Relaxed structures: V3Ni

In V3Ni, a fraction x of the V atoms was replaced by Nb. Every composition used one cell of 8 atoms with 6 of these sites, and the atoms and the lattice relaxed.

V3Ni (Pm-3n), relaxed in r2SCAN+rVV10 (our DFT code):
{"group": "Pm-3n", "cell": {"a": 4.624}, "sites": [["Ni", "2a", 0, 0, 0], ["V", "6c", 0, 0.5, 0.25]]}

V3Ni (Pm-3n), relaxed in HSE06 (our DFT code):
{"group": "Pm-3n", "cell": {"a": 4.613}, "sites": [["Ni", "2a", 0, 0, 0], ["V", "6c", 0, 0.5, 0.25]]}

NbV5Ni2 (P-4m2), relaxed in PBEsol (our DFT code):
{"group": "P-4m2", "cell": {"a": 4.673, "c": 4.721}, "sites": [["Nb", "1a", 0, 0, 0], ["Ni", "2g", 0, 0.5, 0.2562], ["V", "1d", 0, 0, 0.5], ["V", "4k", 0.2527, 0.5, 0.7442]]}

NbV5Ni2 (P-4m2), relaxed in SOGGA (VASP):
{"group": "P-4m2", "cell": {"a": 4.665, "c": 4.713}, "sites": [["Nb", "1a", 0, 0, 0], ["Ni", "2g", 0, 0.5, 0.2559], ["V", "1d", 0, 0, 0.5], ["V", "4k", 0.2524, 0.5, 0.7443]]}

NbV5Ni2 (P-4m2), relaxed in HSE06 (our DFT code):
{"group": "P-4m2", "cell": {"a": 4.682, "c": 4.724}, "sites": [["Nb", "1a", 0, 0, 0], ["Ni", "2g", 0, 0.5, 0.2606], ["V", "1d", 0, 0, 0.5], ["V", "4k", 0.2546, 0.5, 0.746]]}

Nb2VNi (Ama2), relaxed in PBEsol (our DFT code):
{"group": "Ama2", "cell": {"a": 4.959, "b": 6.907, "c": 6.884}, "sites": [["Nb", "4a", 0, 0, 0.5051], ["Nb", "4b", 0.25, 0.1247, 0.1216], ["Ni", "4b", 0.25, 0.2471, 0.7503], ["V", "4b", 0.25, 0.3764, 0.373]]}

Nb2VNi (Ama2), relaxed in SOGGA (VASP):
{"group": "Ama2", "cell": {"a": 4.945, "b": 6.891, "c": 6.869}, "sites": [["Nb", "4a", 0, 0, 0.505], ["Nb", "4b", 0.25, 0.1248, 0.1217], ["Ni", "4b", 0.25, 0.2472, 0.7503], ["V", "4b", 0.25, 0.3763, 0.373]]}

Nb2VNi (Ama2), relaxed in r2SCAN+rVV10 (our DFT code):
{"group": "Ama2", "cell": {"a": 4.975, "b": 6.942, "c": 6.915}, "sites": [["Nb", "4a", 0, 0, 0.5057], ["Nb", "4b", 0.25, 0.1248, 0.1212], ["Ni", "4b", 0.25, 0.2476, 0.7504], ["V", "4b", 0.25, 0.3765, 0.3728]]}

Nb2VNi (Ama2), relaxed in HSE06 (our DFT code):
{"group": "Ama2", "cell": {"a": 4.975, "b": 6.941, "c": 6.906}, "sites": [["Nb", "4a", 0, 0, 0.5061], ["Nb", "4b", 0.25, 0.1244, 0.1211], ["Ni", "4b", 0.25, 0.2466, 0.7504], ["V", "4b", 0.25, 0.3757, 0.3725]]}

Nb5VNi2 (P-4m2), relaxed in PBEsol (our DFT code):
{"group": "P-4m2", "cell": {"a": 4.992, "c": 4.925}, "sites": [["Nb", "1c", 0.5, 0.5, 0.5], ["Nb", "4j", 0, 0.2514, 0.7537], ["Ni", "2g", 0, 0.5, 0.2475], ["V", "1b", 0.5, 0.5, 0]]}

Nb5VNi2 (P-4m2), relaxed in SOGGA (VASP):
{"group": "P-4m2", "cell": {"a": 4.978, "c": 4.913}, "sites": [["Nb", "1c", 0.5, 0.5, 0.5], ["Nb", "4j", 0, 0.2513, 0.7536], ["Ni", "2g", 0, 0.5, 0.2476], ["V", "1b", 0.5, 0.5, 0]]}

Nb5VNi2 (P-4m2), relaxed in HSE06 (our DFT code):
{"group": "P-4m2", "cell": {"a": 5.012, "c": 4.95}, "sites": [["Nb", "1c", 0.5, 0.5, 0.5], ["Nb", "4j", 0, 0.251, 0.754], ["Ni", "2g", 0, 0.5, 0.2469], ["V", "1b", 0.5, 0.5, 0]]}

Nb3Ni (Pm-3n), relaxed in PBEsol (our DFT code):
{"group": "Pm-3n", "cell": {"a": 5.032}, "sites": [["Nb", "6c", 0, 0.5, 0.25], ["Ni", "2a", 0, 0, 0]]}

Nb3Ni (Pm-3n), relaxed in SOGGA (VASP):
{"group": "Pm-3n", "cell": {"a": 5.017}, "sites": [["Nb", "6c", 0, 0.5, 0.25], ["Ni", "2a", 0, 0, 0]]}

Nb3Ni (Pm-3n), relaxed in r2SCAN+rVV10 (our DFT code):
{"group": "Pm-3n", "cell": {"a": 5.056}, "sites": [["Nb", "6c", 0, 0.5, 0.25], ["Ni", "2a", 0, 0, 0]]}

Nb3Ni (Pm-3n), relaxed in HSE06 (our DFT code):
{"group": "Pm-3n", "cell": {"a": 5.054}, "sites": [["Nb", "6c", 0, 0.5, 0.25], ["Ni", "2a", 0, 0, 0]]}
